Relaxed structures: Ba2Au5As3

In Ba2Au5As3, a fraction x of the As atoms was replaced by Sb. Every composition used one cell of 10 atoms with 3 of these sites, and the atoms and the lattice relaxed.

Ba2Au5As3 (P-4m2), relaxed in PBEsol (GPAW):
{"group": "P-4m2", "cell": {"a": 4.924, "c": 9.709}, "sites": [["As", "1d", 0, 0, 0.5], ["As", "2g", 0, 0.5, 0.6014], ["Au", "1a", 0, 0, 0], ["Au", "1b", 0.5, 0.5, 0], ["Au", "1c", 0.5, 0.5, 0.5], ["Au", "2g", 0, 0.5, 0.862], ["Ba", "2g", 0, 0.5, 0.2412]]}

Ba2Au5SbAs2 (P-4m2), unstable to distortion according to a learned potential, relaxed in PBEsol (GPAW):
{"group": "P-4m2", "cell": {"a": 5.032, "c": 9.708}, "sites": [["As", "2g", 0, 0.5, 0.6112], ["Au", "1a", 0, 0, 0], ["Au", "1b", 0.5, 0.5, 0], ["Au", "1c", 0.5, 0.5, 0.5], ["Au", "2g", 0, 0.5, 0.8722], ["Ba", "2g", 0, 0.5, 0.2364], ["Sb", "1d", 0, 0, 0.5]]}

Ba2Au5Sb2As (P-4m2), relaxed in PBEsol (GPAW):
{"group": "P-4m2", "cell": {"a": 5.103, "c": 9.795}, "sites": [["As", "1d", 0, 0, 0.5], ["Au", "1a", 0, 0, 0], ["Au", "1b", 0.5, 0.5, 0], ["Au", "1c", 0.5, 0.5, 0.5], ["Au", "2g", 0, 0.5, 0.884], ["Ba", "2g", 0, 0.5, 0.2369], ["Sb", "2g", 0, 0.5, 0.6113]]}

Ba2Au5Sb3 (P-4m2), unstable to distortion according to a learned potential, relaxed in PBEsol (GPAW):
{"group": "P-4m2", "cell": {"a": 5.193, "c": 9.856}, "sites": [["Au", "1a", 0, 0, 0], ["Au", "1b", 0.5, 0.5, 0], ["Au", "1c", 0.5, 0.5, 0.5], ["Au", "2g", 0, 0.5, 0.896], ["Ba", "2g", 0, 0.5, 0.2357], ["Sb", "1d", 0, 0, 0.5], ["Sb", "2g", 0, 0.5, 0.6244]]}
